Relaxed structures: Ir3S8

In Ir3S8, one S atom in 24 (4-fold site) was replaced by P, Cl or Se. All runs used one cell of 33 atoms, in which the atoms and the lattice relaxed.

Ir3S8 (R-3), relaxed in vdW-DF2 (VASP):
{"group": "R-3", "cell": {"a": 8.29, "c": 10.353}, "sites": [["Ir", "9d", 0, 0.5, 0.5], ["S", "6c", 0, 0, 0.1275], ["S", "18f", 0.0222, 0.7573, 0.3679]]}

Ir3S8 (R-3), relaxed in r2SCAN+SOC (our DFT code):
{"group": "R-3", "cell": {"a": 7.989, "c": 9.976}, "sites": [["Ir", "9d", 0, 0.5, 0.5], ["S", "6c", 0, 0, 0.1286], ["S", "18f", 0.0207, 0.7569, 0.368]]}

Ir3S8 (R-3), relaxed in HSE06 (our DFT code):
{"group": "R-3", "cell": {"a": 7.94, "c": 9.919}, "sites": [["Ir", "9d", 0, 0.5, 0.5], ["S", "6c", 0, 0, 0.1285], ["S", "18f", 0.0215, 0.7577, 0.3675]]}

Ir3S8 (R-3), relaxed in optB88-vdW (CP2K):
{"group": "R-3", "cell": {"a": 8.054, "c": 10.0}, "sites": [["Ir", "9d", 0, 0.5, 0.5], ["S", "6c", 0, 0, 0.1273], ["S", "18f", 0.0192, 0.758, 0.3699]]}

P substituting for S (4-fold site) in Ir3S8 (R-3), 1 in 24, relaxed in r2SCAN (our DFT code):
{"group": "P3", "cell": {"a": 8.016, "c": 9.844}, "sites": [["Ir", "3d", 0.0063, 0.5043, 0.4995], ["Ir", "3d", 0.1634, 0.8345, 0.1671], ["Ir", "3d", 0.3344, 0.1668, 0.8372], ["P", "1a", 0, 0, 0.1141], ["S", "1a", 0, 0, 0.8899], ["S", "1b", "1/3", "2/3", 0.2225], ["S", "1b", "1/3", "2/3", 0.4504], ["S", "1c", "2/3", "1/3", 0.5067], ["S", "1c", "2/3", "1/3", 0.7866], ["S", "3d", 0.0204, 0.2653, 0.6337], ["S", "3d", 0.0692, 0.4249, 0.9671], ["S", "3d", 0.0901, 0.6887, 0.7028], ["S", "3d", 0.2616, 0.2382, 0.3686], ["S", "3d", 0.4022, 0.0896, 0.2966], ["S", "3d", 0.4258, 0.3545, 0.0374]]}

P substituting for S (4-fold site) in Ir3S8 (R-3), 1 in 24, relaxed in PBEsol (our DFT code):
{"group": "P3", "cell": {"a": 7.951, "c": 9.724}, "sites": [["Ir", "3d", 0.0067, 0.5048, 0.5003], ["Ir", "3d", 0.1641, 0.8339, 0.1673], ["Ir", "3d", 0.3344, 0.1669, 0.8362], ["P", "1a", 0, 0, 0.1153], ["S", "1a", 0, 0, 0.8887], ["S", "1b", "1/3", "2/3", 0.2208], ["S", "1b", "1/3", "2/3", 0.4512], ["S", "1c", "2/3", "1/3", 0.5093], ["S", "1c", "2/3", "1/3", 0.784], ["S", "3d", 0.0184, 0.2622, 0.6315], ["S", "3d", 0.0716, 0.426, 0.9653], ["S", "3d", 0.0918, 0.6876, 0.705], ["S", "3d", 0.2593, 0.2373, 0.3705], ["S", "3d", 0.4065, 0.0912, 0.2952], ["S", "3d", 0.4268, 0.3528, 0.039]]}

P substituting for S (4-fold site) in Ir3S8 (R-3), 1 in 24, relaxed in vdW-DF2 (VASP):
{"group": "P3", "cell": {"a": 8.321, "c": 10.198}, "sites": [["Ir", "3d", 0.006, 0.5038, 0.4997], ["Ir", "3d", 0.1625, 0.8358, 0.1658], ["Ir", "3d", 0.3368, 0.1679, 0.838], ["P", "1a", 0, 0, 0.1138], ["S", "1a", 0, 0, 0.8914], ["S", "1b", "1/3", "2/3", 0.219], ["S", "1b", "1/3", "2/3", 0.4514], ["S", "1c", "2/3", "1/3", 0.5099], ["S", "1c", "2/3", "1/3", 0.7847], ["S", "3d", 0.0218, 0.2659, 0.6341], ["S", "3d", 0.0682, 0.4249, 0.9666], ["S", "3d", 0.0908, 0.6896, 0.7032], ["S", "3d", 0.2616, 0.2377, 0.3685], ["S", "3d", 0.3994, 0.0894, 0.2964], ["S", "3d", 0.4264, 0.3555, 0.0377]]}

P substituting for S (4-fold site) in Ir3S8 (R-3), 1 in 24, relaxed in HSE06 (our DFT code):
{"group": "P3", "cell": {"a": 7.976, "c": 9.797}, "sites": [["Ir", "3d", 0.0058, 0.5039, 0.4985], ["Ir", "3d", 0.1638, 0.8341, 0.1678], ["Ir", "3d", 0.3339, 0.1664, 0.8376], ["P", "1a", 0, 0, 0.1135], ["S", "1a", 0, 0, 0.8908], ["S", "1b", "1/3", "2/3", 0.2263], ["S", "1b", "1/3", "2/3", 0.448], ["S", "1c", "2/3", "1/3", 0.5021], ["S", "1c", "2/3", "1/3", 0.787], ["S", "3d", 0.0216, 0.2661, 0.6341], ["S", "3d", 0.0689, 0.4259, 0.9678], ["S", "3d", 0.0901, 0.6892, 0.7023], ["S", "3d", 0.2619, 0.2373, 0.3683], ["S", "3d", 0.4024, 0.0905, 0.2968], ["S", "3d", 0.4264, 0.3551, 0.0374]]}

P substituting for S (4-fold site) in Ir3S8 (R-3), 1 in 24, relaxed in optB88-vdW (CP2K):
{"group": "P3", "cell": {"a": 8.081, "c": 9.886}, "sites": [["Ir", "3d", 0.0061, 0.5041, 0.5], ["Ir", "3d", 0.1638, 0.8342, 0.1664], ["Ir", "3d", 0.3349, 0.1671, 0.8368], ["P", "1a", 0, 0, 0.115], ["S", "1a", 0, 0, 0.8892], ["S", "1b", "1/3", "2/3", 0.2177], ["S", "1b", "1/3", "2/3", 0.4526], ["S", "1c", "2/3", "1/3", 0.5138], ["S", "1c", "2/3", "1/3", 0.7856], ["S", "3d", 0.0185, 0.2622, 0.6318], ["S", "3d", 0.0719, 0.426, 0.9648], ["S", "3d", 0.0914, 0.6874, 0.7049], ["S", "3d", 0.2593, 0.238, 0.3702], ["S", "3d", 0.4047, 0.0904, 0.295], ["S", "3d", 0.4269, 0.3532, 0.0389]]}

Cl substituting for S (4-fold site) in Ir3S8 (R-3), 1 in 24, relaxed in r2SCAN (our DFT code):
{"group": "P3", "cell": {"a": 8.025, "c": 9.965}, "sites": [["Cl", "1a", 0, 0, 0.1511], ["Ir", "3d", 0.172, 0.3452, 0.1636], ["Ir", "3d", 0.3348, 0.1675, 0.8285], ["Ir", "3d", 0.5018, 0.0057, 0.5018], ["S", "1a", 0, 0, 0.869], ["S", "1b", "1/3", "2/3", 0.2117], ["S", "1b", "1/3", "2/3", 0.4802], ["S", "1c", "2/3", "1/3", 0.5483], ["S", "1c", "2/3", "1/3", 0.7853], ["S", "3d", 0.0215, 0.2623, 0.6304], ["S", "3d", 0.0691, 0.424, 0.963], ["S", "3d", 0.0899, 0.6872, 0.7011], ["S", "3d", 0.268, 0.2479, 0.3671], ["S", "3d", 0.4037, 0.0914, 0.2985], ["S", "3d", 0.4218, 0.3558, 0.0308]]}

Cl substituting for S (4-fold site) in Ir3S8 (R-3), 1 in 24, relaxed in PBEsol (our DFT code):
{"group": "P3", "cell": {"a": 7.969, "c": 9.8}, "sites": [["Cl", "1a", 0, 0, 0.1479], ["Ir", "3d", 0.1723, 0.3462, 0.1661], ["Ir", "3d", 0.3367, 0.1686, 0.8307], ["Ir", "3d", 0.5002, 0.0015, 0.5007], ["S", "1a", 0, 0, 0.8657], ["S", "1b", "1/3", "2/3", 0.214], ["S", "1b", "1/3", "2/3", 0.4607], ["S", "1c", "2/3", "1/3", 0.5468], ["S", "1c", "2/3", "1/3", 0.7883], ["S", "3d", 0.0197, 0.2603, 0.6287], ["S", "3d", 0.0709, 0.4246, 0.9617], ["S", "3d", 0.0923, 0.6871, 0.7034], ["S", "3d", 0.2629, 0.244, 0.37], ["S", "3d", 0.4066, 0.0938, 0.296], ["S", "3d", 0.4228, 0.3532, 0.0349]]}

Cl substituting for S (4-fold site) in Ir3S8 (R-3), 1 in 24, relaxed in vdW-DF2 (VASP):
{"group": "P3", "cell": {"a": 8.332, "c": 10.344}, "sites": [["Cl", "1a", 0, 0, 0.1508], ["Ir", "3d", 0.1735, 0.3485, 0.1639], ["Ir", "3d", 0.3337, 0.1672, 0.8295], ["Ir", "3d", 0.5012, 0.0028, 0.5018], ["S", "1a", 0, 0, 0.8714], ["S", "1b", "1/3", "2/3", 0.2108], ["S", "1b", "1/3", "2/3", 0.4668], ["S", "1c", "2/3", "1/3", 0.5458], ["S", "1c", "2/3", "1/3", 0.7901], ["S", "3d", 0.0222, 0.264, 0.6309], ["S", "3d", 0.0682, 0.4245, 0.9631], ["S", "3d", 0.09, 0.6895, 0.7012], ["S", "3d", 0.2682, 0.246, 0.3674], ["S", "3d", 0.4041, 0.0926, 0.2988], ["S", "3d", 0.4215, 0.3568, 0.0316]]}

Cl substituting for S (4-fold site) in Ir3S8 (R-3), 1 in 24, relaxed in r2SCAN+SOC (our DFT code):
{"group": "P3", "cell": {"a": 8.028, "c": 9.972}, "sites": [["Cl", "1a", 0, 0, 0.1507], ["Ir", "3d", 0.1718, 0.3447, 0.1635], ["Ir", "3d", 0.3348, 0.1674, 0.8284], ["Ir", "3d", 0.5018, 0.0057, 0.5018], ["S", "1a", 0, 0, 0.8686], ["S", "1b", "1/3", "2/3", 0.2116], ["S", "1b", "1/3", "2/3", 0.482], ["S", "1c", "2/3", "1/3", 0.5481], ["S", "1c", "2/3", "1/3", 0.7852], ["S", "3d", 0.0215, 0.2624, 0.6304], ["S", "3d", 0.0691, 0.424, 0.963], ["S", "3d", 0.0898, 0.6871, 0.7012], ["S", "3d", 0.2681, 0.248, 0.367], ["S", "3d", 0.4036, 0.0911, 0.2985], ["S", "3d", 0.4218, 0.3558, 0.0308]]}

Cl substituting for S (4-fold site) in Ir3S8 (R-3), 1 in 24, relaxed in HSE06 (our DFT code):
{"group": "P3", "cell": {"a": 7.984, "c": 9.906}, "sites": [["Cl", "1a", 0, 0, 0.1535], ["Ir", "3d", 0.1713, 0.343, 0.163], ["Ir", "3d", 0.3343, 0.1669, 0.8265], ["Ir", "3d", 0.5019, 0.0065, 0.5022], ["S", "1a", 0, 0, 0.8707], ["S", "1b", "1/3", "2/3", 0.2121], ["S", "1b", "1/3", "2/3", 0.4942], ["S", "1c", "2/3", "1/3", 0.5531], ["S", "1c", "2/3", "1/3", 0.7777], ["S", "3d", 0.0233, 0.2619, 0.63], ["S", "3d", 0.0697, 0.4248, 0.9625], ["S", "3d", 0.0906, 0.6876, 0.7007], ["S", "3d", 0.2693, 0.2483, 0.3663], ["S", "3d", 0.4034, 0.0914, 0.2992], ["S", "3d", 0.423, 0.357, 0.0291]]}

Cl substituting for S (4-fold site) in Ir3S8 (R-3), 1 in 24, relaxed in optB88-vdW (CP2K):
{"group": "P3", "cell": {"a": 8.095, "c": 9.991}, "sites": [["Cl", "1a", 0, 0, 0.1487], ["Ir", "3d", 0.1722, 0.3461, 0.1651], ["Ir", "3d", 0.3348, 0.1674, 0.8302], ["Ir", "3d", 0.5006, 0.0024, 0.5009], ["S", "1a", 0, 0, 0.8694], ["S", "1b", "1/3", "2/3", 0.2123], ["S", "1b", "1/3", "2/3", 0.4657], ["S", "1c", "2/3", "1/3", 0.5452], ["S", "1c", "2/3", "1/3", 0.7901], ["S", "3d", 0.0196, 0.2606, 0.629], ["S", "3d", 0.071, 0.4249, 0.9617], ["S", "3d", 0.091, 0.6866, 0.7029], ["S", "3d", 0.2638, 0.2453, 0.3694], ["S", "3d", 0.4066, 0.0929, 0.2964], ["S", "3d", 0.4223, 0.3532, 0.0339]]}

Se substituting for S (4-fold site) in Ir3S8 (R-3), 1 in 24, relaxed in r2SCAN (our DFT code):
{"group": "P3", "cell": {"a": 8.036, "c": 9.948}, "sites": [["Ir", "3d", 0.0017, 0.5013, 0.4997], ["Ir", "3d", 0.1693, 0.8297, 0.1668], ["Ir", "3d", 0.3304, 0.1645, 0.8339], ["S", "1a", 0, 0, 0.873], ["S", "1b", "1/3", "2/3", 0.2104], ["S", "1b", "1/3", "2/3", 0.4619], ["S", "1c", "2/3", "1/3", 0.5324], ["S", "1c", "2/3", "1/3", 0.8036], ["S", "3d", 0.0212, 0.2661, 0.6322], ["S", "3d", 0.0702, 0.4256, 0.9647], ["S", "3d", 0.0881, 0.6873, 0.7014], ["S", "3d", 0.2654, 0.2438, 0.3675], ["S", "3d", 0.4033, 0.0894, 0.2984], ["S", "3d", 0.4242, 0.3556, 0.0349], ["Se", "1a", 0, 0, 0.1199]]}

Se substituting for S (4-fold site) in Ir3S8 (R-3), 1 in 24, relaxed in PBEsol (our DFT code):
{"group": "P3", "cell": {"a": 7.976, "c": 9.794}, "sites": [["Ir", "3d", 0.0014, 0.5012, 0.4999], ["Ir", "3d", 0.1699, 0.8295, 0.1676], ["Ir", "3d", 0.3321, 0.1656, 0.8338], ["S", "1a", 0, 0, 0.871], ["S", "1b", "1/3", "2/3", 0.2127], ["S", "1b", "1/3", "2/3", 0.4595], ["S", "1c", "2/3", "1/3", 0.5356], ["S", "1c", "2/3", "1/3", 0.7981], ["S", "3d", 0.0195, 0.2626, 0.6296], ["S", "3d", 0.0729, 0.4268, 0.9625], ["S", "3d", 0.0904, 0.686, 0.704], ["S", "3d", 0.2619, 0.2421, 0.3702], ["S", "3d", 0.4069, 0.0914, 0.2962], ["S", "3d", 0.4257, 0.354, 0.0372], ["Se", "1a", 0, 0, 0.1203]]}

Se substituting for S (4-fold site) in Ir3S8 (R-3), 1 in 24, relaxed in vdW-DF2 (VASP):
{"group": "P3", "cell": {"a": 8.351, "c": 10.322}, "sites": [["Ir", "3d", 0.0009, 0.5007, 0.5001], ["Ir", "3d", 0.169, 0.8298, 0.1669], ["Ir", "3d", 0.3337, 0.1666, 0.8347], ["S", "1a", 0, 0, 0.8722], ["S", "1b", "1/3", "2/3", 0.2091], ["S", "1b", "1/3", "2/3", 0.4624], ["S", "1c", "2/3", "1/3", 0.5349], ["S", "1c", "2/3", "1/3", 0.795], ["S", "3d", 0.0226, 0.2667, 0.6325], ["S", "3d", 0.0685, 0.4251, 0.9648], ["S", "3d", 0.0894, 0.689, 0.7019], ["S", "3d", 0.2664, 0.2439, 0.3678], ["S", "3d", 0.4014, 0.0891, 0.2986], ["S", "3d", 0.4251, 0.3579, 0.035], ["Se", "1a", 0, 0, 0.1191]]}

Se substituting for S (4-fold site) in Ir3S8 (R-3), 1 in 24, relaxed in r2SCAN+SOC (our DFT code):
{"group": "P3", "cell": {"a": 8.04, "c": 9.957}, "sites": [["Ir", "3d", 0.001, 0.5008, 0.4996], ["Ir", "3d", 0.1691, 0.8298, 0.1664], ["Ir", "3d", 0.3301, 0.1643, 0.8339], ["S", "1a", 0, 0, 0.8736], ["S", "1b", "1/3", "2/3", 0.2092], ["S", "1b", "1/3", "2/3", 0.4637], ["S", "1c", "2/3", "1/3", 0.5333], ["S", "1c", "2/3", "1/3", 0.8052], ["S", "3d", 0.0213, 0.266, 0.6322], ["S", "3d", 0.0705, 0.4257, 0.9645], ["S", "3d", 0.0878, 0.6871, 0.7013], ["S", "3d", 0.2656, 0.2443, 0.3673], ["S", "3d", 0.4031, 0.0892, 0.2983], ["S", "3d", 0.4242, 0.3556, 0.0348], ["Se", "1a", 0, 0, 0.1199]]}

Se substituting for S (4-fold site) in Ir3S8 (R-3), 1 in 24, relaxed in HSE06 (our DFT code) (doubtful: the cells may differ in a second way, such as a distortion that only some of them made, so their differences needn't come from the stated change):
{"group": "P3", "cell": {"a": 8.003, "c": 9.869}, "sites": [["Ir", "3d", 0.1698, 0.3403, 0.1633], ["Ir", "3d", 0.3277, 0.1627, 0.833], ["Ir", "3d", 0.5, 0.4999, 0.4986], ["S", "1a", 0, 0, 0.8787], ["S", "1b", "1/3", "2/3", 0.212], ["S", "1b", "1/3", "2/3", 0.4627], ["S", "1c", "2/3", "1/3", 0.544], ["S", "1c", "2/3", "1/3", 0.8277], ["S", "3d", 0.0226, 0.2665, 0.6316], ["S", "3d", 0.0713, 0.4287, 0.9634], ["S", "3d", 0.0876, 0.6877, 0.6997], ["S", "3d", 0.2668, 0.2438, 0.3654], ["S", "3d", 0.4039, 0.0917, 0.2978], ["S", "3d", 0.4238, 0.3554, 0.0341], ["Se", "1a", 0, 0, 0.1142]]}

Se substituting for S (4-fold site) in Ir3S8 (R-3), 1 in 24, relaxed in optB88-vdW (CP2K):
{"group": "P3", "cell": {"a": 8.111, "c": 9.974}, "sites": [["Ir", "3d", 0.0005, 0.5005, 0.4999], ["Ir", "3d", 0.1701, 0.8292, 0.1674], ["Ir", "3d", 0.3325, 0.1659, 0.8337], ["S", "1a", 0, 0, 0.8702], ["S", "1b", "1/3", "2/3", 0.211], ["S", "1b", "1/3", "2/3", 0.4621], ["S", "1c", "2/3", "1/3", 0.5369], ["S", "1c", "2/3", "1/3", 0.7976], ["S", "3d", 0.0194, 0.2629, 0.63], ["S", "3d", 0.0723, 0.426, 0.9627], ["S", "3d", 0.0898, 0.6858, 0.7035], ["S", "3d", 0.2627, 0.2435, 0.3698], ["S", "3d", 0.4059, 0.0903, 0.2966], ["S", "3d", 0.4251, 0.3546, 0.0367], ["Se", "1a", 0, 0, 0.1212]]}
